Relaxed structures: In2AlAs3

The amount of Te in In2AlAs3 was varied, by putting it in place of one As atom (next to 2 Al and 2 In) in cells of 30 and 12 atoms. In each cell the atoms and the lattice relaxed.

Te substituting for As (next to 2 Al and 2 In) in In2AlAs3 (I-4m2), 6.67% Te, relaxed in r2SCAN (VASP):
30
Lattice="-8.4413 4.2728 0 -4.2213 -8.5469 0 -6.3313 -2.1371 9.0352" pbc="T T T"
As -8.442 -0.001 0.026
In -8.652 -6.407 1.419
In -4.011 -6.414 1.419
In -8.433 -2.125 1.593
In -4.221 -2.137 1.586
In -8.45 2.124 1.593
As -10.574 -6.402 3.212
Te -6.332 -6.41 3.157
As -10.53 -2.146 3.212
As -6.324 -2.087 3.188
As -10.56 2.086 3.188
Al -10.552 -4.274 4.513
Al -10.553 -0.017 4.521
Al -6.331 0.016 4.521
Al -14.777 -4.45 4.62
Al -6.328 -4.098 4.62
As -8.457 -8.543 5.884
As -12.651 -4.294 5.876
As -8.453 -4.254 5.876
As -12.647 -0.005 5.884
As -8.442 -0.001 5.856
In -16.884 -6.411 7.447
In -12.653 -6.433 7.446
In -8.412 -6.391 7.447
In -12.692 -2.157 7.447
In -8.451 -2.115 7.446
As -14.771 -6.365 9.025
As -10.536 -6.375 9.017
As -10.568 -2.173 9.017
As -14.775 2.089 9.025

Te substituting for As (next to 2 Al and 2 In) in In2AlAs3 (I-4m2), 6.67% Te, relaxed in PBEsol (VASP):
30
Lattice="-8.4284 4.2669 0 -4.2151 -8.5356 0 -6.3217 -2.1343 8.9981" pbc="T T T"
As -8.429 -0.001 0.027
In -8.631 -6.398 1.414
In -4.013 -6.406 1.414
In -8.424 -2.123 1.582
In -4.215 -2.134 1.576
In -8.433 2.122 1.582
Te -6.322 -6.402 3.143
As -10.557 -6.395 3.194
As -10.516 -2.142 3.194
As -6.315 -2.086 3.165
As -10.542 2.084 3.165
Al -10.536 -4.268 4.493
Al -10.537 -0.015 4.5
Al -6.321 0.014 4.5
Al -14.755 -4.443 4.602
Al -6.318 -4.094 4.602
As -8.429 -0.001 5.836
As -8.447 -8.53 5.868
As -12.63 -4.286 5.86
As -8.443 -4.251 5.86
As -12.626 -0.007 5.868
In -16.858 -6.403 7.418
In -12.635 -6.425 7.415
In -8.401 -6.383 7.42
In -12.672 -2.154 7.42
In -8.438 -2.112 7.415
As -14.748 -6.356 8.987
As -10.523 -6.366 8.98
As -10.55 -2.171 8.98
As -14.754 2.086 8.987

Te substituting for As (next to 2 Al and 2 In) in In2AlAs3 (I-4m2), 16.7% Te, relaxed in r2SCAN (VASP):
12
Lattice="-4.2368 4.3685 0 -4.2348 -4.3663 0 2.1174 2.1832 9.144" pbc="T T T"
In -3.985 -2.184 1.425
In -4.486 2.186 1.425
Te -2.118 2.184 3.174
As -2.117 -2.183 3.318
Al -2.112 -0.123 4.694
Al -6.359 0.125 4.694
As -4.236 0.001 5.982
As 0 0 5.986
In -4.236 2.177 7.535
In 0 2.192 7.535
As -2.117 -2.183 9.12
As -2.118 2.184 9.121

Te substituting for As (next to 2 Al and 2 In) in In2AlAs3 (I-4m2), 16.7% Te, relaxed in PBEsol (VASP):
12
Lattice="-4.2416 4.3438 0 -4.2454 -4.3473 0 2.1227 2.1736 9.1125" pbc="T T T"
In -4.033 -2.177 1.433
In -4.454 2.173 1.433
Te -2.121 2.172 3.174
As -2.123 -2.174 3.267
Al -2.115 -0.13 4.679
Al -6.372 0.127 4.679
As -4.244 -0.002 5.96
As 0 0 5.974
In -4.242 2.161 7.51
In 0 2.183 7.51
As -2.123 -2.174 9.081
As -2.121 2.172 9.085
